Relaxed structures: TiWO5

In TiWO5, every Ti atom was replaced by Sn or Hf. Each began in the structure of TiWO5, and the atoms and the lattice relaxed within its symmetry.

HfWO5 (Amm2), held on the lattice of TiWO5, relaxed in PBEsol (VASP):
{"group": "Amm2", "cell": {"a": 3.76, "b": 3.801, "c": 12.672}, "sites": [["Hf", "2a", 0, 0, 0.8611], ["O", "2a", 0, 0, 0.0144], ["O", "2a", 0, 0, 0.3102], ["O", "2a", 0, 0, 0.6696], ["O", "2b", 0.5, 0, 0.158], ["O", "2b", 0.5, 0, 0.83], ["W", "2a", 0, 0, 0.1568]]}
